Computed properties of BiNbO4 (C2/c)

The starting structure is a calculated one from the Alexandria database (agm002173530).

How was it computed?
Structure relaxed by r2SCAN in our DFT code. Also run on that structure: the hybrid HSE06 (our DFT code).

Computing times, on virtual CPUs of a shared AMD EPYC server
Method | k-points | One run
r2SCAN (our DFT code) | 5×5×6 | 64 s on 1 CPU
r2SCAN+D3(BJ)-ATM (our DFT code) | 5×5×6 | 40 s on 1 CPU
TASK (VASP) | 5×5×6 | not given
HSE06 (our DFT code) | 3×3×4 | 61 s on 1 CPU
RS-DDH (our DFT code) | 3×3×4 | 73 s on 1 CPU
HSE06+BSE (VASP) | 5×5×6 | not given
One run is the wall time to compute the 12-atom cell from scratch, at fixed geometry with those k-points, plus any analysis of its bands, orbitals and charges, which differs between methods. One run of RS-DDH (our DFT code) leaves out the run for its permittivity. The time of a method with +BSE in its name includes its semilocal bands and screening, but not the run whose gap it borrows.

Spin-orbit coupling is left out of the properties listed below, though the crystal holds Bi. For the thermal conductivity, force constants were fitted to randomly displaced supercells, with k-meshes of their own, for the phonons' Boltzmann equation with three-phonon, four-phonon and isotope scattering. The crystal is perfect, ordered and at its 0 K volume, and conduction and scattering by electrons are left out. With r2SCAN or PBEsol, half of about 90 measured crystals came within a fifth and nine in ten within a factor of 2, not counting the softest and most anharmonic, for which no value is given. Heat that tunnels between modes is added, by Wigner's formula. Where vibrations are sensitive to thermal motion, as here, PBEsol has typically come out a sixth too low. A learned potential lacks long-range dipole forces, and is typically 10 to 25% from DFT.

Where are the atoms?
data_BiNbO4
_symmetry_space_group_name_H-M 'C2/c'
_symmetry_Int_Tables_number 15
_cell_length_a 7.175
_cell_length_b 11.264
_cell_length_c 5.111
_cell_angle_alpha 90
_cell_angle_beta 130.07
_cell_angle_gamma 90
loop_
_atom_site_label
_atom_site_fract_x
_atom_site_fract_y
_atom_site_fract_z
O1 0.1526 0.2927 0.1609
O2 0.2678 0.0322 0.3004
Nb1 0 0.3998 0.25
Bi1 0 0.1341 0.75

What does the calculation predict?
Method | Band gap (eV) | Formation energy (eV/atom) | Volume per atom (Å³) | Mean lattice thermal conductivity at 300 K (W/(m K))
r2SCAN | 2.94 | −2.286 | 13.17 | 1.64
HSE06 | 3.71 | n/a | n/a | n/a

In r2SCAN the gap is indirect; the valence edge is mainly O p and Bi s; the conduction edge is mainly Nb d. PBEsol in our DFT code disagrees on the mean lattice thermal conductivity at 300 K, giving 2.20 W/(m K). Excitons were added by the Bethe-Salpeter equation (HSE06+BSE, in VASP), on PBEsol bands moved rigidly to the gap of HSE06. The equation's k-mesh and limited bands can put its refractive index 5% off, or 10% near the absorption edge. HSE06's gap is often 1 to 3 eV too narrow in a wide-gap crystal, and about 1 eV in a thin film, which puts the excitons too low by as much, and an index up to 15% too high. In HSE06+BSE, the mean refractive index at 589 nm is 2.74.

What has been measured?
A sample of this composition has been made, with a cell that fits P-1 (Muktha et al., 2006).

What is known of its stability?
At 0 K, r2SCAN finds no imaginary vibration at the zone centre.